Relaxed structures: Cs2TeCl6

A uniaxial stress strained Cs2TeCl6 along [110]. Positive strain is tensile. The atoms and the rest of the lattice relaxed, so that the only stress is the imposed one.

Cs2TeCl6 (Fm-3m), -0.5% uniaxial strain along [110], relaxed in PBEsol:
{"group": "Immm", "cell": {"a": 7.345, "b": 7.387, "c": 10.459}, "sites": [["Cl", "4i", 0, 0, 0.2435], ["Cl", "8n", 0.2449, 0.2438, 0], ["Cs", "4j", 0, 0.5, 0.2495], ["Te", "2a", 0, 0, 0]]}

Cs2TeCl6 (Fm-3m), -1% uniaxial strain along [110], relaxed in PBEsol:
{"group": "Immm", "cell": {"a": 7.308, "b": 7.391, "c": 10.478}, "sites": [["Cl", "4i", 0, 0, 0.2431], ["Cl", "8n", 0.2459, 0.2438, 0], ["Cs", "4j", 0, 0.5, 0.249], ["Te", "2a", 0, 0, 0]]}

Cs2TeCl6 (Fm-3m), -1.5% uniaxial strain along [110], relaxed in PBEsol:
{"group": "Immm", "cell": {"a": 7.271, "b": 7.397, "c": 10.499}, "sites": [["Cl", "4i", 0, 0, 0.2426], ["Cl", "8n", 0.2468, 0.2437, 0], ["Cs", "4j", 0, 0.5, 0.2484], ["Te", "2a", 0, 0, 0]]}

Cs2TeCl6 (Fm-3m), -1.5% uniaxial strain along [110], other dimensions held, relaxed in PBEsol:
{"group": "Immm", "cell": {"a": 7.271, "b": 7.382, "c": 10.44}, "sites": [["Cl", "4i", 0, 0, 0.2439], ["Cl", "8n", 0.2469, 0.2441, 0], ["Cs", "4j", 0, 0.5, 0.2486], ["Te", "2a", 0, 0, 0]]}
